Computed properties of Y3RuZn2 (P4/mmm)

This crystal was modelled from Y3RuAu2 (P4/mmm) by replacing Au by Zn.

We optimised the atoms and lattice with plane-wave r2SCAN, keeping the symmetry. For comparison we relaxed it with the hybrid HSE06.

Computing times, on virtual CPUs of a shared Intel Xeon server
Method | k-points | One run
r2SCAN | 11×11×4 | 72 s on 1 CPU
r2SCAN+rVV10 | 11×11×4 | 40 s on 1 CPU
HSE06 | 9×9×3 | 52 s on 4 CPUs
PBEsol+DMFT (w2dynamics) | 10×10×4 | not given
One run is the wall time to compute the 6-atom cell from scratch, at fixed geometry with those k-points, plus any analysis of its bands, orbitals and charges, which differs between methods. DMFT's k-points and times are for primitive cells, which can have fewer atoms, and one run covers its bands and all the iterations of its loop.

The plasma energy is the unscreened one, from the bands' slopes on the Fermi surface, which was sampled on a fine grid of its own, and not on the k-mesh. It is not the plasmon's energy, which is shifted by transitions between bands. Among metals that have been measured, Drude fits to optical data mostly come within 10% of such values for simple and noble metals. They are up to about 40% lower for transition metals and their compounds, and lower still for strongly correlated ones. The mean over directions is a root mean square. The resistivity is only the part that phonons cause in a perfect, ordered crystal, by the Boltzmann equation with harmonic phonons and no thermal expansion. In tests, half of 74 compounds measured 1.1 to 2 times r2SCAN's value, or 1.2 to 2.1 times PBEsol's, in part from their defects. A quarter measured more, carbides often several times as much, and a few about a third less than was computed. The mean over directions is the inverse of the mean conductivity, and is near a polycrystal's value. HSE06 tends to make a metal's bands too wide and its moments too large, so a GGA is often nearer to measurement.

The crystal is tetragonal (P4/mmm). Its primitive cell in JSON:
{"lattice_angstrom": [[3.5003, 0.0, 0.0], [0.0, 3.5003, 0.0], [0.0, 0.0, 10.5945]], "species": ["Y", "Y", "Y", "Ru", "Zn", "Zn"], "fractional": [[0.0, 0.0, 0.0], [0.0, 0.0, 0.3467], [0.0, 0.0, 0.6533], [0.5, 0.5, 0.5], [0.5, 0.5, 0.1704], [0.5, 0.5, 0.8296]]}

At 0 K, r2SCAN finds no imaginary vibration in a supercell of 192 atoms.

Formation energy (eV/atom): r2SCAN gives −0.412, HSE06 gives −0.445
Volume per atom (Å³): r2SCAN gives 21.63, HSE06 gives 21.93
Resistivity from phonons at 300 K (mean over directions), in μΩ cm: r2SCAN gives 32.6
Drude plasma energy (mean over directions), in eV: r2SCAN gives 4.75

It has no band gap in r2SCAN. It has none in HSE06 either. Dynamical mean-field theory (PBEsol+DMFT in w2dynamics; U = 4.7 eV and J = 0.62 eV on Ru d) describes the paramagnet at 600 K. Such results depend on U and J. The paramagnet is a Fermi liquid. It has a mass enhancement of 1.0 and no large unscreened d moment.